Relaxed structures: Ge5Si

The amount of As in Ge5Si was varied, by putting it in place of one Si atom in cells of 72, 36 and 24 atoms. In each cell the atoms and the lattice relaxed.

Ge5Si (P31m), relaxed in PBEsol (our DFT code):
{"group": "P31m", "cell": {"a": 6.867, "c": 6.536}, "sites": [["Ge", "1a", 0, 0, 0.5602], ["Ge", "1a", 0, 0, 0.937], ["Ge", "2b", "1/3", "2/3", 0.5687], ["Ge", "3c", 0, 0.3351, 0.4368], ["Ge", "3c", 0, 0.3392, 0.0599], ["Si", "2b", "1/3", "2/3", 0.9377]]}

Ge5Si (P31m), relaxed in SCAN (VASP):
{"group": "P31m", "cell": {"a": 6.871, "c": 6.554}, "sites": [["Ge", "1a", 0, 0, 0.5603], ["Ge", "1a", 0, 0, 0.9367], ["Ge", "2b", "1/3", "2/3", 0.5689], ["Ge", "3c", 0, 0.3351, 0.4366], ["Ge", "3c", 0, 0.3393, 0.0599], ["Si", "2b", "1/3", "2/3", 0.9379]]}

Ge5Si (P31m), relaxed in MS1 (VASP):
{"group": "P31m", "cell": {"a": 6.827, "c": 6.55}, "sites": [["Ge", "1a", 0, 0, 0.5622], ["Ge", "1a", 0, 0, 0.9363], ["Ge", "2b", "1/3", "2/3", 0.5676], ["Ge", "3c", 0, 0.3361, 0.4358], ["Ge", "3c", 0, 0.3382, 0.0618], ["Si", "2b", "1/3", "2/3", 0.9368]]}

Ge5Si (P31m), relaxed in HSE06 (our DFT code):
{"group": "P31m", "cell": {"a": 6.878, "c": 6.557}, "sites": [["Ge", "1a", 0, 0, 0.5604], ["Ge", "1a", 0, 0, 0.937], ["Ge", "2b", "1/3", "2/3", 0.5685], ["Ge", "3c", 0, 0.335, 0.4368], ["Ge", "3c", 0, 0.3391, 0.06], ["Si", "2b", "1/3", "2/3", 0.9376]]}

Ge5Si (P31m), relaxed in LDA (CP2K):
{"group": "P31m", "cell": {"a": 6.77, "c": 6.459}, "sites": [["Ge", "1a", 0, 0, 0.5606], ["Ge", "1a", 0, 0, 0.9367], ["Ge", "2b", "1/3", "2/3", 0.568], ["Ge", "3c", 0, 0.3348, 0.4368], ["Ge", "3c", 0, 0.3383, 0.0604], ["Si", "2b", "1/3", "2/3", 0.9375]]}

As substituting for Si in Ge5Si (P31m), 8.33% As, relaxed in r2SCAN (our DFT code):
{"group": "R3", "cell": {"a": 11.952, "c": 39.167}, "sites": [["As", "3a", 0, 0, 0.8433], ["Ge", "3a", 0, 0, 0.0718], ["Ge", "3a", 0, 0, 0.2388], ["Ge", "3a", 0, 0, 0.4052], ["Ge", "3a", 0, 0, 0.5721], ["Ge", "3a", 0, 0, 0.739], ["Ge", "3a", 0, 0, 0.9073], ["Ge", "9b", 0, 0.6666, 0.677], ["Ge", "9b", 0.0006, 0.3336, 0.0719], ["Ge", "9b", 0.0007, 0.6672, 0.0733], ["Ge", "9b", 0.0009, 0.667, 0.2403], ["Ge", "9b", 0.001, 0.334, 0.2388], ["Ge", "9b", 0.0024, 0.6677, 0.1774], ["Ge", "9b", 0.104, 0.5496, 0.4895], ["Ge", "9b", 0.1067, 0.2196, 0.1566], ["Ge", "9b", 0.107, 0.2199, 0.4898], ["Ge", "9b", 0.1073, 0.2202, 0.657], ["Ge", "9b", 0.1073, 0.2203, 0.9901], ["Ge", "9b", 0.1073, 0.2203, 0.3236], ["Ge", "9b", 0.1095, 0.5539, 0.5937], ["Ge", "9b", 0.1098, 0.2214, 0.0936], ["Ge", "9b", 0.1098, 0.2213, 0.594], ["Ge", "9b", 0.11, 0.2215, 0.2606], ["Ge", "9b", 0.11, 0.2215, 0.4269], ["Ge", "9b", 0.1106, 0.2226, 0.7599], ["Si", "3a", 0, 0, 0.01], ["Si", "3a", 0, 0, 0.1771], ["Si", "3a", 0, 0, 0.3436], ["Si", "3a", 0, 0, 0.5104], ["Si", "3a", 0, 0, 0.6772], ["Si", "9b", 0, 0.3334, 0.6769], ["Si", "9b", 0.0019, 0.3344, 0.1772]]}

As substituting for Si in Ge5Si (P31m), 8.33% As, relaxed in PBEsol (our DFT code):
{"group": "R3", "cell": {"a": 11.953, "c": 39.101}, "sites": [["As", "3a", 0, 0, 0.8433], ["Ge", "3a", 0, 0, 0.0718], ["Ge", "3a", 0, 0, 0.2388], ["Ge", "3a", 0, 0, 0.4052], ["Ge", "3a", 0, 0, 0.5721], ["Ge", "3a", 0, 0, 0.739], ["Ge", "3a", 0, 0, 0.9073], ["Ge", "9b", 0, 0.6666, 0.677], ["Ge", "9b", 0.0006, 0.3336, 0.0719], ["Ge", "9b", 0.0007, 0.6673, 0.0734], ["Ge", "9b", 0.001, 0.667, 0.2403], ["Ge", "9b", 0.0012, 0.3342, 0.2388], ["Ge", "9b", 0.0026, 0.6678, 0.1774], ["Ge", "9b", 0.1042, 0.5497, 0.4896], ["Ge", "9b", 0.1065, 0.2194, 0.1567], ["Ge", "9b", 0.1069, 0.2197, 0.4898], ["Ge", "9b", 0.1072, 0.2202, 0.6571], ["Ge", "9b", 0.1072, 0.2203, 0.3236], ["Ge", "9b", 0.1072, 0.2202, 0.9902], ["Ge", "9b", 0.1094, 0.5537, 0.5936], ["Ge", "9b", 0.1097, 0.2213, 0.0936], ["Ge", "9b", 0.1098, 0.2211, 0.594], ["Ge", "9b", 0.1099, 0.2215, 0.2605], ["Ge", "9b", 0.11, 0.2215, 0.4268], ["Ge", "9b", 0.1105, 0.2225, 0.7599], ["Si", "3a", 0, 0, 0.01], ["Si", "3a", 0, 0, 0.1771], ["Si", "3a", 0, 0, 0.3435], ["Si", "3a", 0, 0, 0.5104], ["Si", "3a", 0, 0, 0.6771], ["Si", "9b", 0, 0.3334, 0.6768], ["Si", "9b", 0.002, 0.3345, 0.1772]]}

As substituting for Si in Ge5Si (P31m), 8.33% As, relaxed in HSE06 (our DFT code):
{"group": "R3", "cell": {"a": 11.943, "c": 39.354}, "sites": [["As", "3a", 0, 0, 0.8437], ["Ge", "3a", 0, 0, 0.0717], ["Ge", "3a", 0, 0, 0.2386], ["Ge", "3a", 0, 0, 0.4052], ["Ge", "3a", 0, 0, 0.5719], ["Ge", "3a", 0, 0, 0.7388], ["Ge", "3a", 0, 0, 0.9074], ["Ge", "9b", 0, 0.6666, 0.0104], ["Ge", "9b", 0.0006, 0.3337, 0.0718], ["Ge", "9b", 0.0006, 0.667, 0.0732], ["Ge", "9b", 0.0009, 0.667, 0.2401], ["Ge", "9b", 0.0009, 0.3338, 0.2387], ["Ge", "9b", 0.0023, 0.6677, 0.1774], ["Ge", "9b", 0.1048, 0.5497, 0.4894], ["Ge", "9b", 0.1065, 0.2197, 0.1565], ["Ge", "9b", 0.1069, 0.2197, 0.4898], ["Ge", "9b", 0.1072, 0.2202, 0.6569], ["Ge", "9b", 0.1072, 0.2202, 0.3234], ["Ge", "9b", 0.1072, 0.2204, 0.9901], ["Ge", "9b", 0.1092, 0.5538, 0.5938], ["Ge", "9b", 0.1098, 0.2213, 0.5941], ["Ge", "9b", 0.1098, 0.2214, 0.0937], ["Ge", "9b", 0.1098, 0.2213, 0.2606], ["Ge", "9b", 0.1099, 0.2215, 0.427], ["Ge", "9b", 0.1104, 0.2224, 0.76], ["Si", "3a", 0, 0, 0.0102], ["Si", "3a", 0, 0, 0.1771], ["Si", "3a", 0, 0, 0.3437], ["Si", "3a", 0, 0, 0.5104], ["Si", "3a", 0, 0, 0.6772], ["Si", "9b", 0, 0.3335, 0.0103], ["Si", "9b", 0.0019, 0.3346, 0.1773]]}

As substituting for Si in Ge5Si (P31m), 8.33% As, relaxed in LDA (CP2K):
{"group": "R3", "cell": {"a": 11.788, "c": 38.612}, "sites": [["As", "3a", 0, 0, 0.8433], ["Ge", "3a", 0, 0, 0.0719], ["Ge", "3a", 0, 0, 0.2389], ["Ge", "3a", 0, 0, 0.4054], ["Ge", "3a", 0, 0, 0.5722], ["Ge", "3a", 0, 0, 0.7392], ["Ge", "3a", 0, 0, 0.9074], ["Ge", "9b", 0, 0.6668, 0.0103], ["Ge", "9b", 0.0006, 0.3336, 0.072], ["Ge", "9b", 0.0007, 0.6672, 0.0733], ["Ge", "9b", 0.001, 0.667, 0.2402], ["Ge", "9b", 0.0011, 0.3341, 0.2389], ["Ge", "9b", 0.0024, 0.6677, 0.1774], ["Ge", "9b", 0.1035, 0.5496, 0.4895], ["Ge", "9b", 0.1071, 0.2197, 0.1566], ["Ge", "9b", 0.1075, 0.2201, 0.4898], ["Ge", "9b", 0.1078, 0.2205, 0.657], ["Ge", "9b", 0.1078, 0.2205, 0.99], ["Ge", "9b", 0.1078, 0.2206, 0.3235], ["Ge", "9b", 0.1094, 0.5539, 0.5936], ["Ge", "9b", 0.1099, 0.2214, 0.0936], ["Ge", "9b", 0.11, 0.2213, 0.594], ["Ge", "9b", 0.1101, 0.2216, 0.2606], ["Ge", "9b", 0.1102, 0.2216, 0.4268], ["Ge", "9b", 0.1106, 0.5547, 0.4266], ["Si", "3a", 0, 0, 0.01], ["Si", "3a", 0, 0, 0.1772], ["Si", "3a", 0, 0, 0.3436], ["Si", "3a", 0, 0, 0.5104], ["Si", "3a", 0, 0, 0.6772], ["Si", "9b", 0.0001, 0.3334, 0.6769], ["Si", "9b", 0.0019, 0.3345, 0.1772]]}

As substituting for Si in Ge5Si (P31m), 16.7% As, relaxed in r2SCAN (our DFT code):
{"group": "R3", "cell": {"a": 11.967, "c": 19.603}, "sites": [["As", "3a", 0, 0, 0.0196], ["Ge", "3a", 0, 0, 0.1473], ["Ge", "3a", 0, 0, 0.477], ["Ge", "3a", 0, 0, 0.8114], ["Ge", "9b", 0.0001, 0.3339, 0.1439], ["Ge", "9b", 0.0002, 0.6664, 0.1469], ["Ge", "9b", 0.0019, 0.6678, 0.3545], ["Ge", "9b", 0.1041, 0.5492, 0.646], ["Ge", "9b", 0.1063, 0.2196, 0.3134], ["Ge", "9b", 0.1068, 0.2197, 0.6467], ["Ge", "9b", 0.1098, 0.2212, 0.5208], ["Ge", "9b", 0.1099, 0.5539, 0.854], ["Ge", "9b", 0.1104, 0.2224, 0.8538], ["Si", "3a", 0, 0, 0.3539], ["Si", "3a", 0, 0, 0.6877], ["Si", "9b", 0.0017, 0.3344, 0.3544]]}

As substituting for Si in Ge5Si (P31m), 16.7% As, relaxed in PBEsol (our DFT code):
{"group": "R3", "cell": {"a": 11.961, "c": 19.584}, "sites": [["As", "3a", 0, 0, 0.3536], ["Ge", "3a", 0, 0, 0.1444], ["Ge", "3a", 0, 0, 0.481], ["Ge", "3a", 0, 0, 0.8101], ["Ge", "9b", 0, 0.6661, 0.4804], ["Ge", "9b", 0.0001, 0.334, 0.4772], ["Ge", "9b", 0.0022, 0.668, 0.6878], ["Ge", "9b", 0.1048, 0.5493, 0.9794], ["Ge", "9b", 0.1058, 0.2194, 0.6467], ["Ge", "9b", 0.1067, 0.2194, 0.9801], ["Ge", "9b", 0.1095, 0.2209, 0.8541], ["Ge", "9b", 0.1096, 0.5538, 0.1872], ["Ge", "9b", 0.11, 0.222, 0.1871], ["Si", "3a", 0, 0, 0.021], ["Si", "3a", 0, 0, 0.687], ["Si", "9b", 0.002, 0.3349, 0.6877]]}

As substituting for Si in Ge5Si (P31m), 16.7% As, relaxed in LDA (CP2K):
{"group": "R3", "cell": {"a": 11.797, "c": 19.339}, "sites": [["As", "3a", 0, 0, 0.0205], ["Ge", "3a", 0, 0, 0.1482], ["Ge", "3a", 0, 0, 0.4771], ["Ge", "3a", 0, 0, 0.8112], ["Ge", "9b", 0.0002, 0.6661, 0.1469], ["Ge", "9b", 0.0002, 0.334, 0.1441], ["Ge", "9b", 0.0019, 0.6677, 0.3545], ["Ge", "9b", 0.1045, 0.5494, 0.6457], ["Ge", "9b", 0.1065, 0.2197, 0.3132], ["Ge", "9b", 0.1073, 0.2197, 0.6466], ["Ge", "9b", 0.1095, 0.554, 0.854], ["Ge", "9b", 0.1097, 0.2211, 0.5208], ["Ge", "9b", 0.1102, 0.2221, 0.8536], ["Si", "3a", 0, 0, 0.3538], ["Si", "3a", 0, 0, 0.6876], ["Si", "9b", 0.002, 0.3349, 0.3545]]}

As substituting for Si in Ge5Si (P31m), 25% As, relaxed in r2SCAN (our DFT code):
24
Lattice="6.9333 0 0 -3.4667 6.0044 0 0 0 13.0482" pbc="T T T"
Ge -1.176 2.041 0.376
Ge 2.287 3.966 0.376
Ge -1.111 6.002 0.376
Ge 2.317 0.01 2.85
Ge 5.766 2.001 2.85
Ge 2.317 3.993 2.85
Ge 0 0 3.631
Ge 0 4.003 3.639
Ge 3.467 2.001 3.692
Ge 0 0 6.087
Si 3.467 2.001 6.094
As 0 4.003 6.146
Ge 2.305 0.081 6.938
Ge 5.711 1.956 6.938
Ge 2.384 3.968 6.938
Ge 2.318 0.007 9.401
Ge 5.768 2.004 9.401
Ge 2.314 3.994 9.401
Ge 0 0 10.184
Ge 3.467 2.001 10.241
Ge 0 4.003 10.217
Si 0 4.003 12.642
Ge 0 0 12.654
Si 3.467 2.001 12.658

As substituting for Si in Ge5Si (P31m), 25% As, relaxed in PBEsol (our DFT code):
24
Lattice="6.9303 0 0 -3.4651 6.0018 0 0 0 13.0249" pbc="T T T"
Ge -1.175 2.041 0.373
Ge 2.285 3.964 0.373
Ge -1.11 5.999 0.373
Ge 2.317 0.01 2.845
Ge 5.763 2.002 2.845
Ge 2.315 3.99 2.845
Ge 0 0 3.619
Ge 0 4.001 3.635
Ge 3.465 2.001 3.682
Ge 0 0 6.073
Si 3.465 2.001 6.081
As 0 4.001 6.14
Ge 2.305 0.079 6.925
Ge 5.709 1.956 6.925
Ge 2.381 3.966 6.925
Ge 2.318 0.007 9.387
Ge 5.766 2.004 9.387
Ge 2.312 3.991 9.387
Ge 0 0 10.164
Ge 3.465 2.001 10.223
Ge 0 4.001 10.2
Ge 0 0 12.633
Si 3.465 2.001 12.637
Si 0 4.001 12.62

As substituting for Si in Ge5Si (P31m), 25% As, relaxed in SCAN (VASP):
24
Lattice="6.9382 0 0 -3.4691 6.0086 0 0 0 13.062" pbc="T T T"
Ge -1.177 2.043 0.377
Ge 2.288 3.968 0.377
Ge -1.111 6.006 0.377
Ge 2.318 0.01 2.853
Ge 5.771 2.003 2.853
Ge 2.318 3.996 2.853
Ge 0 0 3.637
Ge 0 4.006 3.645
Ge 3.469 2.003 3.692
Ge 0 0 6.096
Si 3.469 2.003 6.092
As 0 4.006 6.152
Ge 2.311 0.081 6.943
Ge 5.713 1.961 6.943
Ge 2.384 3.967 6.943
Ge 2.322 0.007 9.41
Ge 5.771 2.007 9.41
Ge 2.314 3.995 9.41
Ge 0 0 10.191
Ge 0 4.006 10.233
Ge 3.469 2.003 10.255
Ge 0 0 12.665
Si 3.469 2.003 12.675
Si 0 4.006 12.661

As substituting for Si in Ge5Si (P31m), 25% As, relaxed in HSE06 (VASP):
24
Lattice="6.9194 0 0 -3.4597 5.9924 0 0 0 13.0509" pbc="T T T"
Ge -1.172 2.035 0.381
Ge 2.283 3.96 0.381
Ge -1.111 5.989 0.381
Ge 2.312 0.009 2.858
Ge 5.756 1.998 2.858
Ge 2.311 3.986 2.858
Ge 0 0 3.649
Ge 0 3.995 3.649
Ge 3.46 1.997 3.701
Ge 0 0 6.101
Si 3.46 1.997 6.098
As 0 3.995 6.144
Ge 2.305 0.083 6.934
Ge 5.696 1.955 6.934
Ge 2.379 3.955 6.934
Ge 2.315 0.009 9.393
Ge 5.754 2.001 9.393
Ge 2.31 3.983 9.393
Ge 0 0 10.18
Ge 3.46 1.997 10.24
Ge 0 3.995 10.213
Ge 0 0 12.645
Si 0 3.995 12.639
Si 3.46 1.997 12.652

As substituting for Si in Ge5Si (P31m), 25% As, relaxed in LDA (CP2K):
24
Lattice="6.8363 0 0 -3.4182 5.9204 0 0 0 12.8535" pbc="T T T"
Ge -1.157 2.009 0.372
Ge 2.257 3.914 0.372
Ge -1.1 5.918 0.372
Ge 2.283 0.01 2.808
Ge 5.686 1.972 2.808
Ge 2.285 3.938 2.808
Ge 0 0 3.576
Ge 3.418 1.973 3.632
Ge 0 3.947 3.578
Ge 0 0 5.995
Si 3.418 1.973 6.001
As 0 3.947 6.053
Ge 2.27 0.08 6.837
Ge 5.632 1.926 6.837
Ge 2.352 3.915 6.837
Ge 2.284 0.006 9.263
Ge 5.689 1.975 9.263
Ge 2.281 3.939 9.263
Ge 0 0 10.032
Ge 3.418 1.973 10.083
Ge 0 3.947 10.062
Ge 0 0 12.466
Si 3.418 1.973 12.469
Si 0 3.947 12.455
